Relaxed structures: Ni5AsTe2

Sheets with different numbers of (001) layers were taken from layered Ni5AsTe2, stacked as in the bulk. Indices refer to the conventional cell of the ordered crystal (I4/mmm). Each sheet stands free in vacuum, and its atoms and in-plane lattice relaxed.

Ni5AsTe2 (I4/mmm), relaxed in rVV10:
{"group": "I4/mmm", "cell": {"a": 3.802, "c": 18.832}, "sites": [["As", "2b", 0, 0, 0.5], ["Ni", "2a", 0, 0, 0], ["Ni", "8g", 0, 0.5, 0.0872], ["Te", "4e", 0, 0, 0.1765]]}

A sheet of Ni5AsTe2 (I4/mmm), 1 layer, relaxed in r2SCAN+D3(BJ):
8
Lattice="3.6918 0 0 0 3.6918 0 0 0 19.6493" pbc="T T F"
Te 0 0 6.535
Ni 1.846 0 8.203
Ni 0 1.846 8.203
Ni 0 0 9.825
As 1.846 1.846 9.825
Ni 1.846 0 11.446
Ni 0 1.846 11.446
Te 0 0 13.114

A sheet of Ni5AsTe2 (I4/mmm), 1 layer, relaxed in rVV10:
8
Lattice="3.7768 0 0 0 3.7768 0 0 0 19.6493" pbc="T T F"
Te 0 0 6.472
Ni 1.888 0 8.164
Ni 0 1.888 8.164
Ni 0 0 9.825
As 1.888 1.888 9.825
Ni 1.888 0 11.486
Ni 0 1.888 11.486
Te 0 0 13.178

A sheet of Ni5AsTe2 (I4/mmm), 1 layer, relaxed in r2SCAN+rVV10:
8
Lattice="3.6961 0 0 0 3.6961 0 0 0 19.6493" pbc="T T F"
Te 0 0 6.54
Ni 1.848 0 8.208
Ni 0 1.848 8.208
Ni 0 0 9.825
As 1.848 1.848 9.825
Ni 1.848 0 11.442
Ni 0 1.848 11.442
Te 0 0 13.109

A sheet of Ni5AsTe2 (I4/mmm), 2 layers, relaxed in r2SCAN+D3(BJ):
16
Lattice="3.6958 0 0 0 3.6958 0 0 0 29.0657" pbc="T T F"
Te 0 0 6.572
Ni 1.848 0 8.238
Ni 0 1.848 8.238
Ni 0 0 9.856
As 1.848 1.848 9.86
Ni 1.848 0 11.474
Ni 0 1.848 11.474
Te 0 0 13.135
Te 1.848 1.848 15.931
Ni 1.848 0 17.592
Ni 0 1.848 17.592
As 0 0 19.206
Ni 1.848 1.848 19.209
Ni 1.848 0 20.828
Ni 0 1.848 20.828
Te 1.848 1.848 22.494

A sheet of Ni5AsTe2 (I4/mmm), 2 layers, relaxed in rVV10:
16
Lattice="3.7839 0 0 0 3.7839 0 0 0 29.0657" pbc="T T F"
Te 0 0 6.438
Ni 1.892 0 8.126
Ni 0 1.892 8.126
Ni 0 0 9.783
As 1.892 1.892 9.787
Ni 1.892 0 11.44
Ni 0 1.892 11.44
Te 0 0 13.13
Te 1.892 1.892 15.936
Ni 1.892 0 17.625
Ni 0 1.892 17.625
As 0 0 19.278
Ni 1.892 1.892 19.282
Ni 1.892 0 20.94
Ni 0 1.892 20.94
Te 1.892 1.892 22.628

A sheet of Ni5AsTe2 (I4/mmm), 2 layers, relaxed in r2SCAN+rVV10:
16
Lattice="3.7013 0 0 0 3.7013 0 0 0 29.0657" pbc="T T F"
Te 0 0 6.549
Ni 1.851 0 8.213
Ni 0 1.851 8.213
Ni 0 0 9.828
As 1.851 1.851 9.83
Ni 1.851 0 11.442
Ni 0 1.851 11.442
Te 0 0 13.105
Te 1.851 1.851 15.96
Ni 1.851 0 17.624
Ni 0 1.851 17.624
As 0 0 19.235
Ni 1.851 1.851 19.238
Ni 1.851 0 20.852
Ni 0 1.851 20.852
Te 1.851 1.851 22.517

A sheet of Ni5AsTe2 (I4/mmm), 3 layers, relaxed in r2SCAN+D3(BJ):
24
Lattice="3.6994 0 0 0 3.6994 0 0 0 38.482" pbc="T T F"
Te 0 0 6.623
Ni 1.85 0 8.288
Ni 0 1.85 8.288
Ni 0 0 9.904
As 1.85 1.85 9.907
Ni 1.85 0 11.518
Ni 0 1.85 11.518
Te 0 0 13.177
Te 1.85 1.85 15.969
Ni 1.85 0 17.627
Ni 0 1.85 17.627
As 0 0 19.241
Ni 1.85 1.85 19.241
Ni 1.85 0 20.855
Ni 0 1.85 20.855
Te 1.85 1.85 22.513
Te 0 0 25.305
Ni 1.85 0 26.964
Ni 0 1.85 26.964
Ni 0 0 28.578
As 1.85 1.85 28.575
Ni 1.85 0 30.194
Ni 0 1.85 30.194
Te 0 0 31.859

A sheet of Ni5AsTe2 (I4/mmm), 3 layers, relaxed in rVV10:
24
Lattice="3.7879 0 0 0 3.7879 0 0 0 38.482" pbc="T T F"
Te 0 0 6.411
Ni 1.894 0 8.098
Ni 0 1.894 8.098
Ni 0 0 9.752
As 1.894 1.894 9.756
Ni 1.894 0 11.406
Ni 0 1.894 11.406
Te 0 0 13.094
Te 1.894 1.894 15.899
Ni 1.894 0 17.587
Ni 0 1.894 17.587
As 0 0 19.241
Ni 1.894 1.894 19.241
Ni 1.894 0 20.895
Ni 0 1.894 20.895
Te 1.894 1.894 22.583
Te 0 0 25.388
Ni 1.894 0 27.076
Ni 0 1.894 27.076
Ni 0 0 28.73
As 1.894 1.894 28.726
Ni 1.894 0 30.384
Ni 0 1.894 30.384
Te 0 0 32.071

A sheet of Ni5AsTe2 (I4/mmm), 3 layers, relaxed in r2SCAN+rVV10:
24
Lattice="3.7087 0 0 0 3.7087 0 0 0 38.482" pbc="T T F"
Te 0 0 6.609
Ni 1.854 0 8.27
Ni 0 1.854 8.27
Ni 0 0 9.878
As 1.854 1.854 9.881
Ni 1.854 0 11.486
Ni 0 1.854 11.486
Te 0 0 13.145
Te 1.854 1.854 15.976
Ni 1.854 0 17.634
Ni 0 1.854 17.634
As 0 0 19.241
Ni 1.854 1.854 19.241
Ni 1.854 0 20.848
Ni 0 1.854 20.848
Te 1.854 1.854 22.506
Te 0 0 25.337
Ni 1.854 0 26.996
Ni 0 1.854 26.996
Ni 0 0 28.604
As 1.854 1.854 28.601
Ni 1.854 0 30.212
Ni 0 1.854 30.212
Te 0 0 31.873
